Relaxed structures: P

In pure P, a fraction x of the P atoms was replaced by As. Every composition used one cell of 8 atoms, and the atoms and the lattice relaxed.

P (Cmce), relaxed in r2SCAN+D3(BJ) (our DFT code):
{"group": "Cmce", "cell": {"a": 3.296, "b": 10.616, "c": 4.443}, "sites": [["P", "8f", 0, 0.0997, 0.0846]]}

P (Cmce), relaxed in rVV10 (our DFT code):
{"group": "Cmce", "cell": {"a": 3.345, "b": 10.785, "c": 4.534}, "sites": [["P", "8f", 0, 0.0999, 0.0845]]}

P (Cmce), relaxed in vdW-DF2 (VASP):
{"group": "Cmce", "cell": {"a": 3.388, "b": 11.316, "c": 4.729}, "sites": [["P", "8f", 0, 0.0955, 0.9098]]}

P (started in Cmce), relaxed in r2SCAN+rVV10 (VASP):
{"group": "P2_1/c", "cell": {"a": 5.59, "b": 4.466, "c": 3.295, "beta": 107.13}, "sites": [["P", "4e", 0.1976, 0.5858, 0.5987]]}

P (Cmce), relaxed in LDA (CP2K):
{"group": "Cmce", "cell": {"a": 3.306, "b": 10.231, "c": 4.18}, "sites": [["P", "8f", 0, 0.1056, 0.0733]]}

AsP3 (P-1), relaxed in r2SCAN+D3(BJ) (our DFT code):
{"group": "P-1", "cell": {"a": 5.628, "b": 5.638, "c": 5.64, "alpha": 106.28, "beta": 98.73, "gamma": 101.82}, "sites": [["As", "2i", 0.2188, 0.346, 0.7616], ["P", "2i", 0.1972, 0.7707, 0.8374], ["P", "2i", 0.1983, 0.2603, 0.327], ["P", "2i", 0.2002, 0.8537, 0.2453]]}

AsP3 (P-1), relaxed in rVV10 (our DFT code):
{"group": "P-1", "cell": {"a": 5.702, "b": 5.744, "c": 5.747, "alpha": 106.21, "beta": 98.54, "gamma": 102.02}, "sites": [["As", "2i", 0.2217, 0.3473, 0.7613], ["P", "2i", 0.1976, 0.7733, 0.8366], ["P", "2i", 0.1998, 0.2604, 0.3245], ["P", "2i", 0.2021, 0.8546, 0.2441]]}

AsP3 (P-1), relaxed in vdW-DF2 (VASP):
{"group": "P-1", "cell": {"a": 5.949, "b": 5.951, "c": 5.975, "alpha": 97.72, "beta": 101.7, "gamma": 107.92}, "sites": [["As", "2i", 0.3484, 0.7556, 0.2131], ["P", "2i", 0.1436, 0.7626, 0.8071], ["P", "2i", 0.2304, 0.163, 0.8111], ["P", "2i", 0.2553, 0.3234, 0.1909]]}

As5P3 (P1), relaxed in rVV10 (our DFT code):
8
Lattice="3.6116 0.0298 4.6288 -3.6117 0.0315 4.629 1.8071 -5.5312 -0.0378" pbc="T T T"
P 1.797 -1.128 1.982
As -0.046 -4.33 2.578
P -1.805 -4.388 4.205
As 1.808 -4.278 4.282
As -0.001 -1.196 5.018
As 3.612 -1.164 4.994
P 1.814 -1.089 6.614
As 0.049 -4.308 7.207

As5P3 (P1), relaxed in vdW-DF2 (VASP):
8
Lattice="3.6678 0.045 4.8886 -3.6681 0.0449 4.8891 1.8339 -5.8181 -0.0552" pbc="T T T"
P 1.825 -1.132 2.064
As -0.052 -4.598 2.736
P -1.835 -4.656 4.391
As 1.834 -4.536 4.472
As 0 -1.19 5.336
As 3.668 -1.16 5.308
P 1.843 -1.079 6.956
As 0.052 -4.561 7.625

As5P3 (P1), relaxed in r2SCAN+rVV10 (VASP):
8
Lattice="3.5285 0.0247 4.5762 -3.5285 0.0262 4.5764 1.7654 -5.484 -0.0315" pbc="T T T"
P 1.755 -1.099 1.949
As -0.039 -4.306 2.566
P -1.763 -4.376 4.157
As 1.765 -4.272 4.238
As 3.529 -1.148 4.94
As -0.001 -1.177 4.964
P 1.773 -1.068 6.527
As 0.042 -4.286 7.143

As5P3 (P1), relaxed in LDA (CP2K) (doubtful: it relaxed to a cell whose proportions differ from the given one's by over 8%):
8
Lattice="3.5849 0.0116 4.1604 -3.5848 0.01 4.1605 1.7912 -5.3022 -0.0123" pbc="T T T"
P 1.783 -1.085 1.841
As -0.044 -4.075 2.279
P -1.794 -4.215 3.864
As 1.791 -4.131 3.939
As 0 -1.263 4.448
As 3.586 -1.216 4.422
P 1.803 -1.068 6.004
As 0.041 -4.07 6.438

As7P (P1), relaxed in r2SCAN+D3(BJ) (our DFT code):
8
Lattice="3.6041 -0.0229 4.6092 -3.6044 -0.02 4.6096 1.8041 -5.5184 0.0268" pbc="T T T"
As 1.756 -1.2 1.94
As -0.006 -4.35 2.665
As 1.804 -4.35 4.329
As -1.799 -4.392 4.35
As -0.002 -1.221 4.898
P 3.605 -1.139 4.973
As 1.847 -1.232 6.548
As 0.011 -4.361 7.28

As7P (P1), relaxed in rVV10 (our DFT code):
8
Lattice="3.7103 -0.0272 4.6624 -3.7108 -0.0221 4.663 1.8589 -5.5901 0.0305" pbc="T T T"
As 1.799 -1.231 1.968
As -0.004 -4.388 2.691
As -1.85 -4.444 4.42
As 1.859 -4.392 4.397
As -0.003 -1.259 4.941
P 3.711 -1.176 5.017
As 1.909 -1.271 6.628
As 0.012 -4.396 7.361

As7P (P1), relaxed in vdW-DF2 (VASP):
8
Lattice="3.7664 -0.0393 4.9476 -3.7671 -0.0347 4.9483 1.8866 -5.8857 0.0456" pbc="T T T"
As 1.823 -1.253 2.05
As -0.006 -4.679 2.907
As 1.886 -4.684 4.645
As -1.878 -4.733 4.675
As -0.003 -1.289 5.275
P 3.767 -1.195 5.355
As 1.941 -1.303 6.995
As 0.013 -4.702 7.862

As (P21/c), relaxed in r2SCAN+D3(BJ) (our DFT code):
{"group": "P2_1/c", "cell": {"a": 5.838, "b": 4.622, "c": 3.648, "beta": 108.2}, "sites": [["As", "4e", 0.2149, 0.0699, 0.1074]]}

As (P21/c), relaxed in rVV10 (our DFT code):
{"group": "P2_1/c", "cell": {"a": 5.929, "b": 4.668, "c": 3.761, "beta": 108.48}, "sites": [["As", "4e", 0.2181, 0.0673, 0.109]]}

As (P21/c), relaxed in vdW-DF2 (VASP):
{"group": "P2_1/c", "cell": {"a": 6.218, "b": 4.97, "c": 3.817, "beta": 107.86}, "sites": [["As", "4e", 0.2096, 0.0748, 0.1048]]}

As (started in P21/c), relaxed in r2SCAN+rVV10 (VASP):
{"group": "Cmce", "cell": {"a": 3.659, "b": 11.128, "c": 4.631}, "sites": [["As", "8f", 0, 0.1075, 0.0695]]}
